Relaxed structures from a DFT study of Ga on Zr's site in Pb2ZrTiO6 (R3m)

They can include metastable forms and reference structures, such as a clean host or a free molecule. Learned potentials proposed many of the starting structures, and made any amorphous part.

A periodic cell (1 Ga, 36 O, 12 Pb, 6 Ti and 5 Zr atoms, net moment 1 μB), relaxed in HSE06:
60
Lattice="5.7339 -6.621 -4.7477 -2.867 8.2762 -4.7477 5.7339 6.621 4.7477" pbc="T T T"
O 4.395 2.435 -7.682
Ti 2.767 1.61 -6.203
O 5.739 -1.666 -5.334
O 4.298 0.814 -5.322
O 2.937 3.296 -5.345
O 7.145 5.742 -5.326
O 1.48 5.826 -5.33
O 4.344 5.753 -5.327
Pb 5.679 3.374 -4.788
Pb 2.882 -1.614 -4.699
Zr 5.764 0.035 -3.851
Zr 2.82 4.923 -3.89
Zr 8.567 5.065 -3.893
O 7.237 -0.979 -2.862
O 4.249 -0.842 -2.877
O 5.753 1.762 -2.859
O 1.321 4.072 -2.883
O 4.414 4.142 -2.879
O 7.14 4.067 -2.855
O 2.93 6.686 -2.883
O 8.689 6.793 -2.879
O 1.583 9.089 -2.944
O 7.328 9.113 -2.884
O 4.281 9.021 -2.837
Pb 8.601 1.947 -2.462
Pb 5.488 6.556 -2.458
Pb 5.769 -3.224 -2.417
Pb 2.826 1.537 -2.393
Pb -0.044 6.682 -2.381
Ti 2.825 -1.684 -1.454
Ti 8.584 -1.556 -1.454
Ti 0.03 3.316 -1.49
Ti 5.721 3.291 -1.477
Ti 2.85 8.285 -1.483
O 1.411 2.445 -0.582
O 4.321 2.463 -0.561
O 10.053 2.464 -0.566
O 5.711 4.955 -0.563
O 1.42 7.463 -0.597
O 4.288 7.457 -0.561
O 2.876 9.908 -0.561
O 2.923 0.044 -0.528
O 8.649 -0.043 -0.499
O 7.178 2.503 -0.544
O 7.184 7.459 -0.522
O 4.396 12.426 -0.473
Pb -0.029 0.196 -0.077
Pb 5.662 -0.012 -0.011
Pb 2.828 4.75 0.02
Pb 5.607 9.905 -0.004
Ga 3 1.585 0.753
Zr 8.585 1.688 0.927
Zr 5.678 6.57 0.902
O 2.947 3.203 1.751
O 8.649 3.44 1.908
O 4.215 5.644 1.902
O 7.273 5.811 1.916
O 5.691 8.337 1.868
O 4.312 10.657 1.863
Pb 5.388 3.159 2.212

A periodic cell (1 Ga, 36 O, 12 Pb, 6 Ti and 5 Zr atoms, charge +1), relaxed in DD-RSH-CAM:
60
Lattice="5.7339 -6.621 -4.7477 -2.867 8.2762 -4.7477 5.7339 6.621 4.7477" pbc="T T T"
O 4.067 2.294 -7.655
Pb 2.762 4.954 -7.124
Ti 2.908 1.686 -6.219
O 7.031 5.672 -5.437
O 5.795 -1.674 -5.342
O 4.25 0.813 -5.296
O 2.852 3.327 -5.3
O 1.411 5.817 -5.289
O 4.227 5.861 -5.272
Pb 3.04 -1.62 -4.752
Pb 0.131 3.219 -4.743
Pb 5.705 3.248 -4.675
Zr 8.654 4.976 -4.005
Zr 5.844 0.026 -3.812
Zr 2.901 4.983 -3.794
O 7.17 3.97 -3.003
O 1.308 9.216 -3
O 4.356 -0.887 -2.863
O 7.398 -0.898 -2.885
O 1.684 -0.716 -2.887
O 1.339 4.074 -2.887
O 8.373 6.644 -2.905
O 4.103 9.07 -2.931
O 7.155 9.073 -2.878
O 5.72 1.736 -2.78
O 4.408 4.142 -2.773
O 2.685 6.768 -2.818
Pb 1.917 11.254 -2.567
Pb 5.986 6.683 -2.485
Pb 2.75 1.436 -2.447
Pb 8.691 1.926 -2.445
Pb 0.083 6.671 -2.366
Ti 2.825 -1.732 -1.472
Ti 0.05 3.289 -1.479
Ti 5.867 3.41 -1.466
Ti 2.95 8.187 -1.52
Ti 8.42 -1.57 -1.406
O 2.774 10.105 -0.904
O 6.044 5.095 -0.716
O 2.945 0.108 -0.555
O 1.477 2.451 -0.568
O 10.117 2.491 -0.565
O 7.35 2.576 -0.645
O 1.391 7.593 -0.57
O 7.138 7.552 -0.561
O 8.676 -0.033 -0.545
O 4.234 7.502 -0.5
O 4.345 12.558 -0.476
Pb 5.414 0.119 -0.055
O 4.719 2.819 -0.121
Pb 2.851 4.632 -0.05
Pb 11.312 0.015 0
Ga 2.52 1.45 0.845
Zr 8.487 1.695 0.921
Zr 5.811 6.522 0.85
O 4.524 5.153 1.727
O 2.702 3.162 1.762
O 4.313 10.606 1.817
O 8.615 3.446 1.923
O 5.787 8.285 1.874

A periodic cell (1 Ga, 36 O, 12 Pb, 6 Ti and 5 Zr atoms, net moment 1 μB), relaxed in DD-RSH-CAM:
60
Lattice="5.7339 -6.621 -4.7477 -2.867 8.2762 -4.7477 5.7339 6.621 4.7477" pbc="T T T"
O 4.185 2.321 -7.674
Ti 2.889 1.702 -6.225
O 7.103 5.688 -5.385
O 5.789 -1.714 -5.29
O 4.303 0.829 -5.339
O 2.85 3.312 -5.314
O 1.459 5.834 -5.315
O 4.295 5.795 -5.339
Pb 2.93 -1.606 -4.697
Pb 0.132 3.22 -4.702
Pb 5.736 3.353 -4.692
Zr 5.799 0.035 -3.877
Zr 8.686 4.993 -3.936
Zr 2.886 5.016 -3.837
O 1.346 9.151 -3.002
O 4.319 -0.864 -2.886
O 7.299 -0.941 -2.881
O 1.614 -0.799 -2.854
O 5.798 1.758 -2.868
O 1.385 4.057 -2.876
O 7.167 4.063 -2.933
O 4.434 4.152 -2.875
O 8.462 6.675 -2.889
O 2.787 6.771 -2.858
O 4.131 9.094 -2.87
O 7.208 9.073 -2.877
Pb 0.039 6.918 -2.455
Pb 5.675 -3.206 -2.385
Pb 2.769 1.57 -2.363
Pb 8.617 1.918 -2.41
Pb 5.994 6.584 -2.418
Pb 2.158 11.206 -2.45
Ti 2.817 -1.689 -1.466
Ti 8.519 -1.525 -1.46
Ti 0.012 3.349 -1.468
Ti 5.742 3.324 -1.492
Ti 2.988 8.162 -1.49
O 2.792 9.948 -0.68
O 2.923 0.055 -0.555
O 7.236 2.52 -0.587
O 10.076 2.474 -0.568
O 4.426 2.552 -0.562
O 5.843 5.002 -0.598
O 1.43 7.492 -0.615
O 7.194 7.485 -0.572
O 8.627 -0.025 -0.523
O 1.464 2.43 -0.545
O 4.294 7.466 -0.512
O 4.384 12.489 -0.466
Pb 5.476 0.125 -0.059
Pb 11.396 0.1 0.016
Pb 2.838 4.744 -0.01
Ga 2.637 1.549 0.81
Zr 8.516 1.693 0.939
Zr 5.726 6.527 0.929
O 2.898 3.217 1.736
O 8.648 3.448 1.906
O 4.258 5.566 1.872
O 5.807 8.311 1.861
O 4.36 10.613 1.878

A periodic cell (1 Ga, 36 O, 12 Pb, 6 Ti and 5 Zr atoms, charge -1), relaxed in DD-RSH-CAM:
60
Lattice="5.7339 -6.621 -4.7477 -2.867 8.2762 -4.7477 5.7339 6.621 4.7477" pbc="T T T"
O 4.294 2.447 -7.7
Ti 2.816 1.63 -6.214
O 5.73 -1.72 -5.252
O 4.296 0.843 -5.342
O 2.886 3.298 -5.329
O 4.333 5.747 -5.342
O 7.127 5.736 -5.342
O 1.391 5.843 -5.253
Pb 2.904 -1.631 -4.685
Pb 5.741 3.364 -4.723
Zr 5.773 -0.007 -3.863
Zr 2.834 4.962 -3.878
Zr 8.616 5.043 -3.892
O 1.45 9.026 -2.958
O 7.251 -0.936 -2.867
O 4.203 -0.795 -2.881
O 5.727 1.754 -2.873
O 1.333 4.064 -2.871
O 4.402 4.141 -2.882
O 7.122 4.071 -2.893
O 2.908 6.72 -2.891
O 8.602 6.743 -2.874
O 4.201 9.08 -2.879
O 7.274 9.082 -2.863
Pb 6.076 -3.452 -2.484
Pb -0.001 6.985 -2.484
Pb 2.859 1.527 -2.356
Pb 8.641 1.902 -2.415
Pb 5.664 6.537 -2.4
Pb 2.615 11.461 -2.445
Ti 2.883 -1.717 -1.471
Ti 8.595 -1.554 -1.453
Ti 5.71 3.273 -1.484
Ti 0.032 3.359 -1.469
Ti 2.896 8.259 -1.483
O 2.844 0.035 -0.558
O 1.399 2.454 -0.567
O 4.307 2.47 -0.56
O 7.155 2.5 -0.576
O 10.018 2.479 -0.583
O 5.705 4.957 -0.592
O 7.176 7.45 -0.562
O 1.422 7.48 -0.6
O 4.291 7.466 -0.581
O 2.839 9.913 -0.606
O 8.592 -0.039 -0.51
O 4.326 12.433 -0.541
Pb 5.656 0.045 0.021
Pb 0.139 0.129 0.002
Pb 2.856 4.782 0.033
Pb 5.72 9.912 0.049
Ga 2.893 1.61 0.819
Zr 8.622 1.675 0.928
Zr 5.702 6.575 0.912
O 2.847 3.266 1.752
O 5.704 8.338 1.849
O 8.608 3.441 1.886
O 4.212 5.651 1.886
O 7.248 5.785 1.87
O 4.315 10.628 1.856

A periodic cell (1 Ga, 36 O, 12 Pb, 6 Ti and 5 Zr atoms, net moment 1 μB), relaxed in DD-RSH-CAM:
60
Lattice="5.7339 -6.621 -4.7477 -2.867 8.2762 -4.7477 5.7339 6.621 4.7477" pbc="T T T"
O 4.399 2.446 -7.702
Ti 2.761 1.605 -6.194
O 2.935 3.298 -5.355
O 5.739 -1.666 -5.348
O 4.295 0.817 -5.329
O 7.143 5.747 -5.331
O 1.479 5.828 -5.335
O 4.343 5.758 -5.34
Pb 5.677 -6.421 -4.812
Pb 5.686 3.37 -4.764
Pb 2.889 -1.607 -4.677
Pb 2.802 8.26 -4.735
Zr 2.816 4.916 -3.884
Zr 8.565 5.074 -3.892
Zr 5.772 0.033 -3.849
O 7.247 -0.98 -2.863
O 4.257 -0.844 -2.888
O 5.76 1.762 -2.868
O 1.306 4.079 -2.896
O 4.413 4.138 -2.887
O 7.138 4.071 -2.864
O 2.931 6.683 -2.892
O 8.675 6.797 -2.877
O 1.596 9.082 -2.948
O 7.332 9.115 -2.888
O 4.279 9.019 -2.847
Pb 5.757 -3.209 -2.391
Pb 2.825 1.542 -2.37
Pb 8.605 1.961 -2.44
Pb 5.483 6.552 -2.429
Pb -0.036 6.645 -2.343
Ti 2.822 -1.683 -1.451
Ti 8.59 -1.549 -1.452
Ti 0.032 3.314 -1.494
Ti 5.725 3.29 -1.48
Ti 2.849 8.284 -1.483
O 4.327 2.449 -0.581
O 1.407 2.453 -0.608
O 7.179 2.508 -0.552
O 10.06 2.462 -0.571
O 5.697 4.946 -0.564
O 1.419 7.464 -0.606
O 4.285 7.456 -0.568
O 2.868 9.903 -0.573
O 2.924 0.045 -0.538
O 8.652 -0.042 -0.5
O 7.18 7.456 -0.525
O 4.398 12.437 -0.474
Pb 2.829 4.736 0.038
Pb 5.602 9.901 0.009
Ga 3.027 1.577 0.752
Zr 8.583 1.689 0.935
Zr 5.676 6.57 0.908
O 2.973 3.199 1.731
O 8.647 3.444 1.907
O 4.211 5.653 1.903
O 7.279 5.812 1.912
O 5.688 8.342 1.856
O 4.308 10.661 1.853
Pb 5.372 3.153 2.23

A periodic cell (36 O, 12 Pb, 6 Ti and 6 Zr atoms), relaxed in DD-RSH-CAM:
60
Lattice="5.7339 -6.621 -4.7477 -2.867 8.2762 -4.7477 5.7339 6.621 4.7477" pbc="T T T"
O 4.212 2.387 -7.624
Ti 2.933 1.661 -6.238
O 5.762 -1.672 -5.349
O 4.276 0.816 -5.315
O 2.847 3.299 -5.331
O 1.44 5.795 -5.347
O 4.315 5.798 -5.329
O 7.154 5.773 -5.342
Pb 2.934 -1.632 -4.737
Pb 0.091 3.279 -4.74
Pb 5.82 3.307 -4.736
Pb 2.812 8.277 -4.741
Pb 8.516 8.287 -4.738
Zr 5.796 -0.001 -3.873
Zr 2.928 4.952 -3.863
Zr 8.659 4.963 -3.895
O 4.272 -0.893 -2.904
O 7.291 -0.905 -2.886
O 5.747 1.743 -2.89
O 1.357 4.101 -2.898
O 4.415 4.08 -2.877
O 7.125 4.062 -2.906
O 2.793 6.711 -2.888
O 8.501 6.703 -2.886
O 4.214 9.028 -2.872
O 1.505 9.068 -2.914
O 7.236 9.065 -2.903
Pb 5.651 -3.28 -2.399
Pb 2.933 1.59 -2.417
Pb 8.668 1.789 -2.411
Pb 0.163 6.624 -2.411
Pb 5.932 6.623 -2.426
Ti 2.841 -1.681 -1.493
Ti 8.577 -1.624 -1.487
Ti 0.044 3.308 -1.497
Ti 5.748 3.31 -1.495
Ti 2.943 8.264 -1.494
O 2.924 -0.003 -0.61
O 8.651 -0.024 -0.568
O 1.443 2.474 -0.589
O 4.343 2.489 -0.587
O 7.184 2.471 -0.591
O 10.063 2.476 -0.591
O 5.769 4.951 -0.589
O 1.432 7.454 -0.603
O 4.283 7.454 -0.552
O 7.171 7.464 -0.596
O 2.835 9.913 -0.594
O 4.329 12.435 -0.554
Pb 2.925 4.944 0.017
Zr 2.828 1.627 0.865
Zr 8.57 1.663 0.886
Zr 5.77 6.608 0.878
O 2.946 3.379 1.849
O 8.659 3.413 1.868
O 4.272 5.703 1.867
O 7.308 5.763 1.858
O 5.771 8.364 1.853
O 4.376 10.655 1.865
Pb 5.546 3.29 2.311
